Relaxed structures: ScPt2Zn2Ga2

Films of ScPt2Zn2Ga2 with (0001) faces were cut to different thicknesses. Each has the bulk's composition, and bare surfaces. Indices refer to the conventional cell of the ordered crystal (R-3m). The in-plane lattice was held at the bulk's, and all atoms relaxed.

ScPt2Zn2Ga2 (R-3m), relaxed in r2SCAN:
{"group": "R-3m", "cell": {"a": 4.355, "c": 20.791}, "sites": [["Ga", "6c", 0, 0, 0.1328], ["Pt", "6c", 0, 0, 0.2538], ["Sc", "3a", 0, 0, 0], ["Zn", "6c", 0, 0, 0.3918]]}

ScPt2Zn2Ga2 (R-3m), relaxed in PBEsol:
{"group": "R-3m", "cell": {"a": 4.339, "c": 20.653}, "sites": [["Ga", "6c", 0, 0, 0.1326], ["Pt", "6c", 0, 0, 0.2544], ["Sc", "3a", 0, 0, 0], ["Zn", "6c", 0, 0, 0.391]]}

The (0001) surface of ScPt2Zn2Ga2 (R-3m), 6.9 Å film, relaxed in r2SCAN:
7
Lattice="4.3552 0 0 -2.1776 3.7718 0 0 0 18.4781" pbc="T T F"
Ga 0 2.515 6.507
Pt 0 0 7.576
Zn 2.178 1.257 7.811
Sc 0 2.515 9.239
Zn 0 0 10.667
Pt 2.178 1.257 10.902
Ga 0 2.515 11.971

The (0001) surface of ScPt2Zn2Ga2 (R-3m), 6.9 Å film, relaxed in PBEsol:
7
Lattice="4.3388 0 0 -2.1694 3.7576 0 0 0 18.4781" pbc="T T F"
Ga 0 2.505 6.541
Pt 0 0 7.61
Zn 2.169 1.253 7.904
Sc 0 2.505 9.239
Zn 0 0 10.574
Pt 2.169 1.253 10.868
Ga 0 2.505 11.937

The (0001) surface of ScPt2Zn2Ga2 (R-3m), 13.8 Å film, relaxed in r2SCAN:
14
Lattice="4.3552 0 0 -2.1776 3.7718 0 0 0 25.3622" pbc="T T F"
Ga 0 2.515 6.543
Pt 0 0 7.516
Zn 2.178 1.257 7.905
Sc 0 2.515 9.22
Zn 0 0 10.499
Pt 2.178 1.257 10.839
Ga 0 2.515 11.988
Ga 2.178 1.257 13.374
Pt 0 2.515 14.523
Zn 0 0 14.864
Sc 2.178 1.257 16.142
Zn 0 2.515 17.457
Pt 0 0 17.846
Ga 2.178 1.257 18.819

The (0001) surface of ScPt2Zn2Ga2 (R-3m), 13.8 Å film, relaxed in PBEsol:
14
Lattice="4.3388 0 0 -2.1694 3.7576 0 0 0 25.3622" pbc="T T F"
Ga 0 2.505 6.59
Pt 0 0 7.566
Zn 2.169 1.253 7.981
Sc 0 2.505 9.248
Zn 0 0 10.481
Pt 2.169 1.253 10.839
Ga 0 2.505 11.992
Ga 2.169 1.253 13.371
Pt 0 2.505 14.523
Zn 0 0 14.881
Sc 2.169 1.253 16.115
Zn 0 2.505 17.381
Pt 0 0 17.796
Ga 2.169 1.253 18.773

The (0001) surface of ScPt2Zn2Ga2 (R-3m), 20.7 Å film, relaxed in r2SCAN:
21
Lattice="4.3552 0 0 -2.1776 3.7718 0 0 0 32.2463" pbc="T T F"
Ga 0 2.515 6.523
Pt 0 0 7.473
Zn 2.178 1.257 7.881
Sc 0 2.515 9.203
Zn 0 0 10.481
Pt 2.178 1.257 10.804
Ga 0 2.515 11.962
Ga 2.178 1.257 13.352
Pt 0 2.515 14.469
Zn 0 0 14.913
Sc 2.178 1.257 16.123
Zn 0 2.515 17.333
Pt 0 0 17.777
Ga 2.178 1.257 18.895
Ga 0 0 20.284
Pt 2.178 1.257 21.442
Zn 0 2.515 21.766
Sc 0 0 23.043
Zn 2.178 1.257 24.365
Pt 0 2.515 24.773
Ga 0 0 25.723

The (0001) surface of ScPt2Zn2Ga2 (R-3m), 20.7 Å film, relaxed in PBEsol:
21
Lattice="4.3388 0 0 -2.1694 3.7576 0 0 0 32.2463" pbc="T T F"
Ga 0 2.505 6.589
Pt 0 0 7.555
Zn 2.169 1.253 7.975
Sc 0 2.505 9.249
Zn 0 0 10.479
Pt 2.169 1.253 10.832
Ga 0 2.505 11.986
Ga 2.169 1.253 13.373
Pt 0 2.505 14.492
Zn 0 0 14.937
Sc 2.169 1.253 16.123
Zn 0 2.505 17.309
Pt 0 0 17.755
Ga 2.169 1.253 18.874
Ga 0 0 20.26
Pt 2.169 1.253 21.415
Zn 0 2.505 21.767
Sc 0 0 22.997
Zn 2.169 1.253 24.272
Pt 0 2.505 24.691
Ga 0 0 25.657
